Relaxed structures: V2PAsS6

Sheets with different numbers of (001) layers were taken from layered V2PAsS6, stacked as in the bulk. Indices refer to the conventional cell of the ordered crystal (Cm). Each sheet stands free in vacuum, and its atoms and in-plane lattice relaxed.

A sheet of V2PAsS6 (Cm), 1 layer, spin-polarized, unstable to distortion according to a learned potential, relaxed in PBE+D3(BJ) (VASP):
10
Lattice="5.987 0 0 -2.9935 5.3404 0 0 0 16.1727" pbc="T T F"
S 5.035 1.685 6.529
S 2.042 3.655 6.529
S 1.95 0 6.577
P 0.02 0 7.282
V 2.988 1.871 7.983
V -0.006 3.469 7.983
S 3.624 0 9.323
S 1.169 2.1 9.443
S 4.162 3.24 9.443
As 5.957 0 9.689

A sheet of V2PAsS6 (Cm), 2 layers, spin-polarized, relaxed in PBE+D3(BJ) (VASP):
20
Lattice="5.974 0 0 -2.987 5.3287 0 0 0 22.2489" pbc="T T F"
S 5.023 1.693 6.509
S 2.036 3.636 6.509
S 1.959 0 6.553
P 0.023 0 7.248
V 2.985 1.862 7.992
V -0.002 3.467 7.992
S 3.625 0 9.332
S 1.173 2.106 9.452
S 4.16 3.223 9.452
As 5.962 0 9.647
S 2.879 1.682 12.6
S -0.108 3.647 12.6
S 5.777 0 12.706
P 3.825 0 13.377
V 0.839 1.877 14.056
V 3.826 3.451 14.056
S 1.47 0 15.402
S -0.974 2.095 15.526
S 2.013 3.234 15.526
As 3.798 0 15.791
